Orthorhombic La2OTeS from first principles

This crystal was built from La2OSe2 (Ibam) by replacing Se by S, then replacing 50% of the S by Te in an ordered pattern.

r2SCAN: meta-GGA DFT (our DFT code), gave the structure
G0W0@r2SCAN: many-body GW (VASP), at the r2SCAN geometry
PBEsol: plane-wave DFT (our DFT code), relaxed for itself

Computing times, on virtual CPUs of a shared AMD EPYC server
Method | k-points | One run
r2SCAN (our DFT code) | 5×5×5 | 1.8 min on 1 CPU
PBEsol (our DFT code) | 5×5×5 | 59 s on 1 CPU
SCAN+rVV10 (VASP) | 5×5×5 | not given
r2SCAN+D3(BJ) (our DFT code) | 5×5×5 | 64 s on 1 CPU
HSE06 (our DFT code) | 3×3×3 | 87 s on 1 CPU
DD-r2SCANH (our DFT code) | 3×3×3 | 70 s on 2 CPUs
G0W0@r2SCAN (VASP) | 3×3×3 | not given
evGW0@r2SCAN (VASP) | 2×2×2 | not given
One run is the wall time to compute the 10-atom cell from scratch, at fixed geometry with those k-points, plus any analysis of its bands, orbitals and charges, which differs between methods. One run of DD-r2SCANH (our DFT code) leaves out the run for its permittivity.

The G0W0@r2SCAN k-mesh misses a band edge, which was reached by a step of 0.29 eV along the r2SCAN bands. Spin-orbit coupling is left out of the properties listed below, though the crystal holds Te. The formation energy's elemental references include the S8 molecule.

The crystal is orthorhombic (Ima2). Its primitive cell in extended XYZ format, in Å:
10
Lattice="-3.3991 6.1157 3.092 3.3991 -6.1157 3.092 3.3991 6.1157 -3.092" pbc="T T T"
O 3.385 6.116 1.546
O 3.385 6.116 -1.546
S 1.186 4.345 3.092
S 1.186 7.887 0
Te 2.286 1.785 0
Te 2.286 -1.785 3.092
La 1.298 1.404 3.092
La 2.042 4.975 0
La -2.101 4.711 3.092
La 5.441 1.141 0

Property | Method and value
Band gap (eV) | r2SCAN gives 1.14, G0W0@r2SCAN gives 1.65, PBEsol gives 0.52
Formation energy (eV/atom) | r2SCAN gives −2.711, PBEsol gives −2.433
Volume per atom (Å³) | r2SCAN gives 25.71, PBEsol gives 24.56
Mean static permittivity | r2SCAN gives 33.3

In r2SCAN the gap is indirect; the valence edge is mainly Te p and S p; the conduction edge is mainly La d. The self-consistent evGW0@r2SCAN in the program VASP gives a band gap of 1.74 eV. LDA in the program GPAW has no result, as it didn't converge within the allowed steps.

At 0 K, r2SCAN finds no imaginary vibration at the zone centre. Its r2SCAN energy of mixing from La2OS2 and La2OTe2 in the Ibam structure is +60 meV/atom.